Relaxed structures: GaAl6P2As5

One point defect at a time was put into GaAl6P2As5: Al vacancy (site 1 of 6); As vacancy (site 1 of 5); Al interstitial. The perfect cell has 28 atoms. Its lattice was held, and the atoms relaxed.

A neutral Al vacancy (site 1 of 6) in GaAl6P2As5 (Imm2), 28-atom cell, relaxed in r2SCAN (doubtful: the cell, or its vacuum, may be too small for this result):
27
Lattice="3.9735 3.9733 0 3.9735 -3.9733 0 1.9868 1.9866 -19.6511" pbc="T T T"
As 4.676 1.987 -17.924
As 7.245 1.986 -17.924
Ga 3.974 0 -16.609
Ga 3.974 3.973 -16.609
P 5.96 -0.099 -15.277
P 5.961 4.072 -15.277
Al 5.96 1.987 -14.046
Al 1.987 1.987 -13.887
P 4.011 1.987 -12.659
P 7.909 1.986 -12.659
Al 3.974 0 -11.341
Al 3.974 3.973 -11.338
As 5.959 -0.011 -9.932
As 5.962 3.984 -9.932
Al 1.987 1.987 -8.507
Al 5.96 1.987 -8.526
As 3.969 -1.994 -7.109
As 3.978 1.994 -7.109
Al 3.974 0 -5.702
Al 3.974 3.973 -5.673
As 2.005 0.001 -4.288
As 5.942 -0.001 -4.288
Al 1.987 1.987 -2.841
Al 5.96 1.987 -2.844
As 3.973 -2.173 -1.44
As 3.974 2.173 -1.44
Al 3.974 0 -0.379

A neutral Al vacancy (site 1 of 6) in GaAl6P2As5 (Imm2), 28-atom cell, relaxed in PBEsol (doubtful: the cell, or its vacuum, may be too small for this result):
27
Lattice="3.9699 3.9699 0 3.9699 -3.9699 0 1.9849 1.9849 -19.6274" pbc="T T T"
As 4.674 1.985 -17.963
As 7.236 1.985 -17.963
Ga 3.97 0 -16.641
Ga 3.97 3.97 -16.64
P 5.954 -0.098 -15.305
P 5.955 4.068 -15.305
Al 5.955 1.985 -14.078
Al 1.985 1.985 -13.902
P 4.012 1.986 -12.671
P 7.898 1.984 -12.671
Al 3.97 0 -11.35
Al 3.97 3.97 -11.345
As 5.952 -0.012 -9.924
As 5.958 3.982 -9.924
Al 1.985 1.985 -8.486
Al 5.955 1.985 -8.509
As 3.964 -1.998 -7.072
As 3.976 1.998 -7.072
Al 3.97 0 -5.66
Al 3.97 3.97 -5.611
As 2.01 0.002 -4.224
As 5.929 -0.002 -4.224
Al 1.985 1.985 -2.76
Al 5.955 1.985 -2.763
As 3.969 -2.272 -1.35
As 3.971 2.272 -1.35
Al 3.97 0 -0.488

A neutral As vacancy (site 1 of 5) in GaAl6P2As5 (Imm2), 28-atom cell, relaxed in r2SCAN:
27
Lattice="3.9735 3.9733 0 3.9735 -3.9733 0 1.9868 1.9866 -19.6511" pbc="T T T"
As 3.694 1.937 -18.278
As 7.666 2.046 -18.278
Ga 7.718 0.005 -16.852
Ga 3.812 0.004 -16.766
P 5.77 3.978 -15.456
P 5.802 0.004 -15.422
Al 5.839 -1.994 -14.086
Al 5.839 2.003 -14.088
P 3.873 1.987 -12.718
P 7.844 1.995 -12.718
Al 3.932 0.004 -11.355
Al 7.901 0.004 -11.361
As 5.939 -0.002 -9.89
As 5.936 3.984 -9.893
Al 6.011 1.991 -8.451
Al 2.035 1.99 -8.423
As 4.026 -1.982 -6.97
As 4.063 1.99 -6.967
Al 4.113 0.002 -5.508
Al 4.112 3.978 -5.509
As 6.117 -0.177 -4.011
As 2.143 0.184 -4.012
Al 6.555 1.991 -3.123
Al 2.519 1.99 -2.057
As 4.099 -1.981 -1.295
Al 7.64 -0.126 -0.109
Al 3.666 0.14 -0.112

A neutral As vacancy (site 1 of 5) in GaAl6P2As5 (Imm2), 28-atom cell, relaxed in PBEsol:
27
Lattice="3.9699 3.9699 0 3.9699 -3.9699 0 1.9849 1.9849 -19.6274" pbc="T T T"
As 3.696 1.934 -18.266
As 7.664 2.045 -18.266
Ga 7.713 0.005 -16.842
Ga 3.82 0.005 -16.749
P 5.767 3.975 -15.453
P 5.803 0.004 -15.409
Al 5.834 -1.995 -14.077
Al 5.834 2.004 -14.079
P 3.868 1.984 -12.71
P 7.834 1.994 -12.71
Al 7.89 0.005 -11.354
Al 3.926 0.004 -11.347
As 5.928 -0.005 -9.878
As 5.925 3.983 -9.882
Al 2.028 1.988 -8.402
Al 5.999 1.99 -8.44
As 4.01 -1.98 -6.952
As 4.055 1.988 -6.946
Al 4.096 -0.001 -5.483
Al 4.095 3.978 -5.485
As 6.098 -0.2 -3.982
As 2.127 0.207 -3.983
Al 6.56 1.989 -3.124
Al 2.541 1.988 -2.047
As 4.118 -1.98 -1.288
Al 7.641 -0.147 -0.125
Al 3.67 0.159 -0.128

A neutral Al interstitial in GaAl6P2As5 (Imm2), 28-atom cell, relaxed in r2SCAN:
29
Lattice="3.9735 3.9733 0 3.9735 -3.9733 0 1.9868 1.9866 -19.6511" pbc="T T T"
As 3.973 1.859 -18.342
As 7.947 2.045 -18.288
Ga 3.973 3.908 -17.018
Al 3.973 1.234 -16.013
Ga 7.947 2.468 -15.853
P 6.048 0.062 -15.423
P 5.872 4.035 -15.423
Al 5.94 -1.933 -14.009
Al 5.981 2.041 -14.009
P 3.973 2.012 -12.673
P 7.947 2.045 -12.625
Al 7.947 0.03 -11.347
Al 3.974 0.05 -11.321
As 5.967 0.027 -9.929
As 5.954 3.999 -9.93
Al 5.956 -1.964 -8.522
Al 5.964 2.01 -8.521
As 3.974 -1.975 -7.104
As 3.973 1.995 -7.11
Al 3.975 0.009 -5.694
Al 7.946 0.005 -5.698
As 1.986 -0.009 -4.284
As 5.961 -0.004 -4.28
Al 1.986 1.974 -2.876
Al 5.961 1.979 -2.866
As 3.979 -2.008 -1.456
As 3.968 1.965 -1.457
Al 3.996 -0.023 -0.045
Al 3.952 3.95 -0.045

A neutral Al interstitial in GaAl6P2As5 (Imm2), 28-atom cell, relaxed in PBEsol:
29
Lattice="3.9699 3.9699 0 3.9699 -3.9699 0 1.9849 1.9849 -19.6274" pbc="T T T"
As 3.97 1.821 -18.303
As 7.94 2.108 -18.258
Ga 3.97 3.924 -17.053
Al 3.97 1.253 -15.944
Ga 7.94 2.461 -15.805
P 6.073 0.058 -15.406
P 5.837 4.028 -15.407
Al 5.94 -1.933 -13.988
Al 5.969 2.037 -13.987
P 3.97 1.996 -12.661
P 7.94 2.046 -12.618
Al 7.94 0.026 -11.351
Al 3.97 0.044 -11.308
As 5.966 0.023 -9.926
As 5.944 3.991 -9.926
Al 5.951 -1.966 -8.519
Al 5.959 2.005 -8.516
As 3.971 -1.974 -7.1
As 3.968 1.989 -7.107
Al 3.971 0.007 -5.688
Al 7.939 0.003 -5.695
As 1.983 -0.013 -4.279
As 5.956 -0.001 -4.276
Al 1.984 1.974 -2.876
Al 5.955 1.977 -2.855
As 3.98 -2.006 -1.451
As 3.96 1.962 -1.452
Al 3.991 -0.024 -0.039
Al 3.949 3.946 -0.04
